Crystal record: Ba2Rh (P63mc)

The starting structure is a calculated one from the Open Quantum Materials Database.

The geometry is from r2SCAN (our DFT code, 500 eV cutoff) under symmetry constraints. Values from the hybrid HSE06 (our DFT code) follow a separate relaxation.

Computing times, on virtual CPUs of a shared AMD EPYC server
Method | k-points | One run
r2SCAN (our DFT code) | 9×9×3 | 60 s on 1 CPU
r2SCAN+SOC (our DFT code) | 9×9×3 | 2.2 min on 2 CPUs
HSE06 (our DFT code) | 7×7×3 | 51 s on 4 CPUs
HSE12 (our DFT code) | 7×7×3 | 52 s on 4 CPUs
One run is the wall time to compute the 6-atom cell from scratch, at fixed geometry with those k-points, plus any analysis of its bands, orbitals and charges, which differs between methods.

The plasma energy is the unscreened one, from the bands' slopes on the Fermi surface, which was sampled on a fine grid of its own, and not on the k-mesh. It is not the plasmon's energy, which is shifted by transitions between bands. Among metals that have been measured, Drude fits to optical data mostly come within 10% of such values for simple and noble metals. They are up to about 40% lower for transition metals and their compounds, and lower still for strongly correlated ones. The mean over directions is a root mean square. The resistivity is only the part that phonons cause in a perfect, ordered crystal, by the Boltzmann equation with harmonic phonons and no thermal expansion. In tests, half of 74 compounds measured 1.1 to 2 times r2SCAN's value, or 1.2 to 2.1 times PBEsol's, in part from their defects. A quarter measured more, carbides often several times as much, and a few about a third less than was computed. The mean over directions is the inverse of the mean conductivity, and is near a polycrystal's value. HSE06 tends to make a metal's bands too wide and its moments too large, so a GGA is often nearer to measurement.

The crystal is hexagonal (P63mc). Its primitive cell in extended XYZ format, in Å:
6
Lattice="4.5252 0 0 -2.2626 3.9189 0 0 0 14.6354" pbc="T T T"
Rh 0 2.613 8.976
Rh 2.263 1.306 1.658
Ba 0 0 0.079
Ba 0 0 7.396
Ba 0 2.613 3.257
Ba 2.263 1.306 10.575

Method | Formation energy (eV/atom) | Volume per atom (Å³) | Resistivity from phonons at 300 K (mean over directions), in μΩ cm | Drude plasma energy (mean over directions), in eV
r2SCAN | −0.183 | 43.26 | 67.2 | 2.55
HSE06 | −0.248 | 43.90 | n/a | n/a

It has no band gap in r2SCAN. It has none in HSE06 or HSE12 either. Local-orbital optB88-vdW in the program SIESTA disagrees on the volume per atom, giving 38.26 Å³. PBEsol in our DFT code disagrees on the volume per atom, giving 39.60 Å³.

At 0 K, r2SCAN finds no imaginary vibration in a supercell of 108 atoms, though the machine-learned potential PET-OMat-S finds it unstable, with imaginary vibration at the zone centre (down to 25i cm⁻¹).